Monoclinic BaSrHf3S8 from first principles

BaSrHf3S8 was derived from Sr2Hf3S8 (C2/m) by replacing 50% of the Sr by Ba in an ordered pattern.

Method
Our DFT code relaxed the cell in r2SCAN, with our DFT code's soft PAW datasets, plane waves to 500 eV, Gaussian smearing of 0.02 eV. That geometry also served for the hybrid HSE06 (VASP). A copy was also relaxed with PBEsol (our DFT code).

Computing times, on virtual CPUs of a shared AMD EPYC server
Method | k-points | One run
r2SCAN (our DFT code) | 4×4×4 | 2.3 min on 1 CPU
PBEsol (our DFT code) | 4×4×4 | 82 s on 1 CPU
GLLB-SC (GPAW) | 4×4×4 | not given
MVS (VASP) | 4×4×4 | not given
M08-HX (VASP) | 2×2×2 | not given
HSE06 (VASP) | 2×2×2 | not given
One run is the wall time to compute the 13-atom cell from scratch, at fixed geometry with those k-points, plus any analysis of its bands, orbitals and charges, which differs between methods.

The formation energy's elemental references include the S8 molecule.

Properties
Property | Method and value
Band gap (eV) | r2SCAN gives 2.03, HSE06 gives 2.59, PBEsol gives 1.57
Formation energy (eV/atom) | r2SCAN gives −2.044, PBEsol gives −1.792
Volume per atom (Å³) | r2SCAN gives 26.45, PBEsol gives 25.57
Mean static permittivity | r2SCAN gives 17.8, PBEsol gives 19.6

In r2SCAN the gap is indirect; the valence edge is mainly S p; the conduction edge is mainly Hf d. M08-HX typically makes a semiconductor's gap 2.1 eV too wide. The hybrid M08-HX in the program VASP disagrees on the band gap, giving 4.90 eV.

Stability
At 0 K, r2SCAN finds no imaginary vibration at the zone centre. Its r2SCAN energy of mixing from Sr2Hf3S8 and Ba2Hf3S8 in the C2/m structure is +4 meV/atom.

Structure
The crystal is monoclinic (Cm). Its primitive cell in POSCAR format:
BaSrHf3S8
1.0
7.3119 -3.8031 0.0279
7.3119 3.8031 0.0279
-2.0836 0 6.1754
S Ba Sr Hf
8 1 1 3
Direct
0.1 0.1 0.3979
0.9 0.9 0.5991
0.3913 0.3913 0.5344
0.6103 0.6103 0.4514
0.8634 0.3369 0.8982
0.1211 0.6726 0.11
0.6726 0.1211 0.11
0.3369 0.8634 0.8982
0.2649 0.2649 0.8338
0.7372 0.7372 0.1709
0.9998 0.9998 0.9971
0.7389 0.2636 0.4995
0.2636 0.7389 0.4995